Relaxed structures: ScSi

In ScSi, one Sc atom in 14 was replaced by Ca, Fe or Au. All runs used one cell of 28 atoms, in which the atoms and the lattice relaxed.

Ca substituting for Sc in ScSi (Cmcm), 1 in 14, relaxed in r2SCAN:
28
Lattice="-6.0419 -4.9743 -3.6743 -6.0419 4.9743 -3.6743 8.0566 0 -3.6756" pbc="T T T"
Sc -4.032 -1.379 -8.251
Sc 0.006 -1.382 -8.264
Si -6.041 0.792 -8.268
Si -2.005 0.835 -8.251
Si -2.002 -0.829 -6.453
Sc -2.014 -3.604 -6.419
Sc 2.024 -3.582 -6.412
Si -6.052 -0.821 -6.445
Si 1.997 -0.813 -6.432
Si -10.07 -0.68 -6.43
Sc -8.065 1.392 -6.45
Sc -4.027 1.37 -6.443
Sc 0.008 1.375 -6.44
Si 0.011 4.153 -6.417
Si -4.036 -4.139 -4.611
Sc -4.027 -1.369 -4.609
Sc 0 -1.401 -4.594
Sc 4.028 -1.369 -4.578
Si -6.083 0.767 -4.631
Si -1.975 0.771 -4.626
Si 1.975 0.771 -4.561
Si 6.084 0.767 -4.556
Sc -6.047 3.592 -4.597
Sc -2.009 3.595 -4.611
Si -1.996 -0.813 -2.755
Ca -4.028 1.452 -2.756
Si 2.003 -0.829 -2.734
Sc -0.007 1.375 -2.747

Ca substituting for Sc in ScSi (Cmcm), 1 in 14, relaxed in PBEsol:
28
Lattice="-5.9749 -4.9377 -3.6484 -5.9749 4.9377 -3.6484 7.967 0 -3.6491" pbc="T T T"
Sc -3.986 -1.369 -8.194
Sc 0.006 -1.373 -8.208
Si -5.975 0.794 -8.209
Si -1.983 0.836 -8.19
Sc -1.991 -3.578 -6.375
Sc 2.002 -3.557 -6.366
Si -5.985 -0.822 -6.399
Si -1.98 -0.828 -6.406
Si 1.975 -0.814 -6.386
Si -9.958 -0.686 -6.385
Sc -7.976 1.381 -6.404
Sc -3.983 1.359 -6.395
Sc 0.008 1.365 -6.393
Si 0.01 4.116 -6.371
Si -3.992 -4.102 -4.58
Sc -3.982 -1.359 -4.575
Sc 0 -1.39 -4.561
Si -6.016 0.771 -4.597
Si -1.952 0.773 -4.593
Sc -5.98 3.565 -4.562
Sc -1.988 3.569 -4.576
Sc 3.983 -1.359 -4.547
Si 1.953 0.773 -4.529
Si 6.016 0.771 -4.524
Si -1.974 -0.814 -2.736
Si 1.981 -0.828 -2.716
Ca -3.983 1.439 -2.736
Sc -0.007 1.365 -2.728

Ca substituting for Sc in ScSi (Cmcm), 1 in 14, relaxed in HSE06:
28
Lattice="-6.0323 -4.9697 -3.6612 -6.0323 4.9697 -3.6612 8.0438 0 -3.6623" pbc="T T T"
Sc -4.025 -1.38 -8.22
Sc 0.007 -1.383 -8.232
Si -6.032 0.799 -8.238
Si -2.001 0.84 -8.22
Sc -2.011 -3.598 -6.395
Sc 2.022 -3.577 -6.388
Si -6.043 -0.826 -6.423
Si -1.998 -0.835 -6.431
Si 1.994 -0.816 -6.409
Si -10.054 -0.683 -6.407
Sc -8.054 1.392 -6.427
Sc -4.021 1.371 -6.42
Sc 0.009 1.377 -6.417
Si 0.011 4.144 -6.392
Si -4.03 -4.13 -4.595
Sc -4.021 -1.369 -4.593
Sc 0 -1.399 -4.577
Sc 4.022 -1.369 -4.561
Si -6.074 0.769 -4.615
Si -1.972 0.776 -4.61
Sc -6.039 3.587 -4.583
Sc -2.007 3.589 -4.596
Si 1.973 0.776 -4.544
Si 6.074 0.769 -4.539
Si -1.993 -0.816 -2.746
Si 1.999 -0.835 -2.723
Ca -4.022 1.449 -2.746
Sc -0.008 1.377 -2.737

Fe substituting for Sc in ScSi (Cmcm), 1 in 14, spin-polarized, relaxed in r2SCAN:
28
Lattice="-5.9325 -4.9158 -3.6528 -5.9325 4.9158 -3.6528 7.91 0 -3.6528" pbc="T T T"
Sc -3.951 -1.38 -8.231
Sc 0.005 -1.37 -8.21
Si -5.932 0.805 -8.219
Si -1.987 0.764 -8.238
Sc 1.958 -3.555 -6.423
Sc -1.979 -3.532 -6.374
Si -9.887 -0.893 -6.392
Si -5.921 -0.778 -6.38
Si -1.992 -0.774 -6.381
Si 1.983 -0.807 -6.393
Sc -7.891 1.361 -6.362
Sc -3.953 1.384 -6.411
Sc -0.037 1.379 -6.376
Si -0.011 4.138 -6.405
Sc 3.954 -1.355 -4.591
Sc 0 -1.344 -4.566
Si 2.042 0.815 -4.62
Si 5.869 0.807 -4.622
Sc -5.938 3.545 -4.575
Sc -1.981 3.536 -4.554
Si -3.946 -4.152 -4.547
Sc -3.954 -1.355 -4.541
Si -5.869 0.807 -4.51
Si -2.042 0.815 -4.512
Si 1.992 -0.774 -2.751
Sc 0.037 1.379 -2.756
Si -1.983 -0.807 -2.739
Fe -3.955 1.34 -2.74

Fe substituting for Sc in ScSi (Cmcm), 1 in 14, spin-polarized, relaxed in PBEsol:
28
Lattice="-5.8389 -4.8781 -3.6281 -5.8389 4.8781 -3.6281 7.787 0 -3.6309" pbc="T T T"
Sc -3.893 -1.368 -8.184
Sc 0.01 -1.354 -8.151
Si -5.838 0.808 -8.165
Si -1.96 0.75 -8.194
Sc 1.919 -3.526 -6.395
Si 1.96 -0.807 -6.35
Sc -3.89 1.382 -6.371
Si -0.016 4.11 -6.371
Sc -1.948 -3.496 -6.33
Si -9.732 -0.952 -6.349
Si -5.821 -0.768 -6.33
Si -1.967 -0.765 -6.335
Sc -7.756 1.352 -6.307
Sc -0.043 1.372 -6.328
Sc 3.891 -1.362 -4.561
Si 2.035 0.823 -4.605
Si 5.75 0.821 -4.616
Sc -5.847 3.525 -4.55
Si -3.877 -4.128 -4.507
Sc -3.889 -1.362 -4.512
Sc 0.001 -1.329 -4.537
Si -5.748 0.821 -4.458
Si -2.033 0.823 -4.468
Sc -1.944 3.51 -4.517
Si -1.958 -0.807 -2.723
Si 1.969 -0.765 -2.738
Fe -3.893 1.318 -2.721
Sc 0.045 1.372 -2.745

Fe substituting for Sc in ScSi (Cmcm), 1 in 14, spin-polarized, relaxed in HSE06:
28
Lattice="-5.9528 -4.9158 -3.6396 -5.9528 4.9158 -3.6396 7.9355 0 -3.637" pbc="T T T"
Sc -3.963 -1.384 -8.198
Sc -0.002 -1.378 -8.182
Si -5.954 0.805 -8.188
Si -1.992 0.782 -8.198
Sc 1.97 -3.553 -6.382
Si -9.921 -0.839 -6.369
Si -5.944 -0.787 -6.361
Si -1.996 -0.792 -6.363
Si 1.977 -0.818 -6.37
Sc -7.925 1.363 -6.354
Sc -3.968 1.378 -6.387
Sc -0.033 1.377 -6.357
Si -0.01 4.128 -6.374
Sc -1.987 -3.538 -6.348
Sc 3.965 -1.34 -4.575
Si 2.022 0.812 -4.59
Si 5.921 0.797 -4.582
Sc -5.952 3.538 -4.554
Si -3.963 -4.134 -4.538
Sc -0.001 -1.352 -4.548
Sc -3.966 -1.34 -4.521
Si -5.922 0.797 -4.514
Si -2.024 0.812 -4.507
Sc -1.992 3.532 -4.538
Si -1.978 -0.818 -2.726
Si 1.994 -0.792 -2.733
Fe -3.969 1.367 -2.73
Sc 0.032 1.377 -2.739

Au substituting for Sc in ScSi (Cmcm), 1 in 14, relaxed in r2SCAN:
28
Lattice="-5.9864 -4.9503 -3.6496 -5.9864 4.9503 -3.6496 7.9792 0 -3.6453" pbc="T T T"
Sc -3.982 -1.405 -8.218
Sc -0.014 -1.404 -8.209
Si -5.988 0.775 -8.209
Si -2.012 0.808 -8.181
Sc -1.987 -3.583 -6.398
Sc 1.966 -3.598 -6.412
Si 1.962 -0.876 -6.39
Si -5.987 -0.818 -6.383
Si -2.01 -0.817 -6.387
Si -9.977 -0.677 -6.387
Sc -7.955 1.352 -6.357
Sc -4.002 1.367 -6.371
Sc -0.051 1.371 -6.36
Si -0.003 4.132 -6.386
Si -3.977 -4.142 -4.588
Sc -0.001 -1.399 -4.56
Sc 3.982 -1.352 -4.586
Si 2.03 0.767 -4.61
Si 5.958 0.752 -4.604
Sc -5.976 3.546 -4.56
Sc -2.007 3.546 -4.551
Sc -3.985 -1.352 -4.533
Si -5.96 0.752 -4.515
Si -2.033 0.767 -4.509
Sc 0.048 1.371 -2.76
Si -1.965 -0.876 -2.729
Si 2.007 -0.817 -2.732
Au -3.991 1.813 -2.737

Au substituting for Sc in ScSi (Cmcm), 1 in 14, relaxed in PBEsol:
28
Lattice="-5.9127 -4.9116 -3.6232 -5.9127 4.9116 -3.6232 7.8815 0 -3.6196" pbc="T T T"
Sc -3.934 -1.391 -8.164
Sc -0.012 -1.389 -8.151
Si -5.914 0.784 -8.15
Si -1.992 0.81 -8.127
Sc 1.944 -3.571 -6.37
Sc -1.963 -3.547 -6.352
Si 1.933 -0.882 -6.344
Si -5.906 -0.81 -6.335
Si -1.989 -0.809 -6.34
Si -9.855 -0.709 -6.341
Sc -7.859 1.34 -6.308
Sc -3.952 1.365 -6.326
Sc -0.055 1.367 -6.317
Si -0.009 4.102 -6.342
Si -3.923 -4.102 -4.55
Sc 3.933 -1.341 -4.559
Si 2.005 0.773 -4.581
Si 5.884 0.763 -4.579
Sc -0.001 -1.378 -4.527
Sc -3.936 -1.341 -4.495
Si -5.886 0.763 -4.475
Si -2.008 0.773 -4.473
Sc -5.903 3.522 -4.526
Sc -1.981 3.521 -4.513
Si -1.936 -0.882 -2.711
Si 1.987 -0.809 -2.714
Sc 0.052 1.367 -2.737
Au -3.942 1.711 -2.717

Au substituting for Sc in ScSi (Cmcm), 1 in 14, relaxed in HSE06:
28
Lattice="-5.978 -4.9455 -3.637 -5.978 4.9455 -3.637 7.9673 0 -3.6316" pbc="T T T"
Sc -3.977 -1.403 -8.189
Sc -0.012 -1.403 -8.177
Si -5.98 0.784 -8.18
Si -2.01 0.813 -8.154
Sc -1.986 -3.576 -6.373
Sc 1.964 -3.591 -6.388
Si 1.959 -0.879 -6.368
Si -5.978 -0.821 -6.363
Si -2.007 -0.823 -6.366
Si -9.963 -0.688 -6.365
Sc -3.996 1.369 -6.35
Si -0.003 4.125 -6.361
Sc -7.945 1.354 -6.335
Sc -0.052 1.375 -6.338
Si -3.972 -4.132 -4.57
Sc 3.976 -1.348 -4.57
Si 2.025 0.773 -4.595
Si 5.95 0.753 -4.585
Sc -0.002 -1.394 -4.543
Sc -3.979 -1.348 -4.517
Si -5.953 0.753 -4.501
Si -2.028 0.773 -4.492
Sc -5.969 3.542 -4.546
Sc -2.005 3.543 -4.535
Si -1.963 -0.879 -2.719
Si 2.004 -0.823 -2.721
Sc 0.048 1.375 -2.748
Au -3.985 1.777 -2.728
